Relaxed structures: Cs2TcF6

Films of Cs2TcF6 with (11-20) faces were cut to different thicknesses. Each has the bulk's composition, and bare surfaces. The in-plane lattice was held at the bulk's, and all atoms relaxed.

Cs2TcF6 (P-3m1), relaxed in r2SCAN:
{"group": "P-3m1", "cell": {"a": 6.244, "c": 4.981}, "sites": [["Cs", "2d", "1/3", "2/3", 0.7043], ["F", "6i", 0.1495, 0.2989, 0.2168], ["Tc", "1a", 0, 0, 0]]}

The (11-20) surface of Cs2TcF6 (P-3m1), 6.2 Å film, relaxed in r2SCAN:
18
Lattice="4.9807 0 0 0 10.8157 0 0 0 18.8897" pbc="T T F"
F 1.154 4.691 6.84
F 3.827 6.125 6.84
Cs 1.55 2.027 7.848
Cs 3.431 8.788 7.848
F 4.011 3.681 8.178
Tc 0 5.408 8.156
F 0.97 7.135 8.178
F 3.876 0.73 9.279
F 1.105 10.085 9.279
F 1.105 4.677 9.61
F 3.876 6.138 9.61
Tc 0 0 10.734
F 0.97 1.727 10.712
F 4.011 9.089 10.712
Cs 3.431 3.381 11.042
Cs 1.55 7.435 11.042
F 3.827 0.717 12.049
F 1.154 10.099 12.049

The (11-20) surface of Cs2TcF6 (P-3m1), 6.2 Å film, relaxed in PBEsol:
18
Lattice="5.0122 0 0 0 10.7228 0 0 0 18.8897" pbc="T T F"
F 1.136 4.631 6.849
F 3.876 6.092 6.849
Cs 1.562 2.028 7.869
Cs 3.451 8.694 7.869
F 4.037 3.66 8.2
Tc 0 5.361 8.181
F 0.975 7.063 8.2
F 3.905 0.739 9.259
F 1.108 9.983 9.259
F 1.108 4.622 9.631
F 3.905 6.101 9.631
Tc 0 0 10.709
F 0.975 1.702 10.69
F 4.037 9.021 10.69
Cs 3.451 3.333 11.02
Cs 1.562 7.39 11.02
F 3.876 0.73 12.041
F 1.136 9.992 12.041

The (11-20) surface of Cs2TcF6 (P-3m1), 9.3 Å film, relaxed in r2SCAN:
27
Lattice="4.9807 0 0 0 10.8157 0 0 0 21.9851" pbc="T T F"
F 1.139 4.623 6.618
F 3.842 6.192 6.618
F 3.988 3.703 7.947
Tc 0 5.408 7.894
F 0.993 7.113 7.947
Cs 1.548 2.001 8.01
Cs 3.432 8.814 8.01
F 1.095 4.649 9.326
F 3.886 6.167 9.326
F 3.913 0.794 9.538
F 1.068 10.022 9.538
Tc 0 0 10.993
F 1.081 1.639 10.993
Cs 3.568 3.617 10.993
Cs 1.413 7.199 10.993
F 3.9 9.177 10.993
F 3.913 0.794 12.447
F 1.068 10.022 12.447
F 1.095 4.649 12.659
F 3.886 6.167 12.659
Cs 1.548 2.001 13.975
F 3.988 3.703 14.039
F 0.993 7.113 14.039
Cs 3.432 8.814 13.975
Tc 0 5.408 14.091
F 1.139 4.623 15.367
F 3.842 6.192 15.367

The (11-20) surface of Cs2TcF6 (P-3m1), 9.3 Å film, relaxed in PBEsol:
27
Lattice="5.0122 0 0 0 10.7228 0 0 0 21.9851" pbc="T T F"
F 1.118 4.561 6.629
F 3.894 6.161 6.629
Tc 0 5.361 7.922
F 4.01 3.684 7.98
F 1.002 7.038 7.98
Cs 1.564 2.011 8.052
Cs 3.448 8.712 8.052
F 1.1 4.593 9.35
F 3.912 6.13 9.35
F 3.947 0.793 9.545
F 1.065 9.93 9.545
Tc 0 0 10.993
F 1.078 1.637 10.993
Cs 3.611 3.599 10.993
Cs 1.401 7.124 10.993
F 3.934 9.086 10.993
F 3.947 0.793 12.44
F 1.065 9.93 12.44
F 1.1 4.593 12.635
F 3.912 6.13 12.635
Cs 1.564 2.011 13.933
Cs 3.448 8.712 13.933
F 4.01 3.684 14.005
F 1.002 7.038 14.005
Tc 0 5.361 14.064
F 1.118 4.561 15.356
F 3.894 6.161 15.356

The (11-20) surface of Cs2TcF6 (P-3m1), 12.4 Å film, relaxed in r2SCAN:
36
Lattice="4.9807 0 0 0 10.8157 0 0 0 25.0806" pbc="T T F"
F 1.135 4.647 6.666
F 3.845 6.169 6.666
Cs 1.57 2.025 7.944
Cs 3.411 8.791 7.944
F 3.991 3.712 8.015
Tc 0 5.408 7.964
F 0.99 7.104 8.015
F 3.907 0.792 9.401
F 1.102 4.653 9.388
F 3.879 6.163 9.388
F 1.074 10.024 9.401
Tc 0 0 10.839
F 1.069 1.641 10.857
F 3.912 9.175 10.857
Cs 3.545 3.629 11.096
Cs 1.435 7.187 11.096
F 3.894 0.797 12.252
F 1.086 10.019 12.252
F 1.086 4.611 12.828
F 3.894 6.205 12.828
Cs 1.435 1.779 13.985
Cs 3.545 9.037 13.985
F 3.912 3.767 14.223
Tc 0 5.408 14.242
F 1.069 7.049 14.223
F 3.879 0.755 15.693
F 1.074 4.616 15.679
F 3.907 6.2 15.679
F 1.102 10.061 15.693
Tc 0 0 17.117
F 0.99 1.696 17.066
Cs 3.411 3.383 17.137
Cs 1.57 7.433 17.137
F 3.991 9.12 17.066
F 3.845 0.761 18.415
F 1.135 10.055 18.415

The (11-20) surface of Cs2TcF6 (P-3m1), 12.4 Å film, relaxed in PBEsol:
36
Lattice="5.0122 0 0 0 10.7228 0 0 0 25.0806" pbc="T T F"
F 1.12 4.59 6.704
F 3.892 6.133 6.704
Cs 1.593 2.034 7.995
Tc 0 5.361 8.015
Cs 3.42 8.689 7.995
F 4.017 3.688 8.07
F 0.995 7.035 8.07
F 3.939 0.787 9.401
F 1.106 4.6 9.437
F 3.906 6.123 9.437
F 1.073 9.936 9.401
Tc 0 0 10.833
F 1.063 1.639 10.857
F 3.949 9.084 10.857
Cs 3.583 3.608 11.12
Cs 1.429 7.115 11.12
F 3.928 0.796 12.244
F 1.084 9.927 12.244
F 1.084 4.566 12.836
F 3.928 6.157 12.836
Cs 1.429 1.754 13.961
Cs 3.583 8.969 13.961
F 3.949 3.723 14.224
Tc 0 5.361 14.247
F 1.063 7 14.224
F 3.906 0.761 15.644
F 1.106 9.962 15.644
F 1.073 4.574 15.68
F 3.939 6.149 15.68
F 0.995 1.673 17.011
F 4.017 9.05 17.011
Tc 0 0 17.065
Cs 3.42 3.328 17.085
Cs 1.593 7.395 17.085
F 3.892 0.772 18.377
F 1.12 9.951 18.377
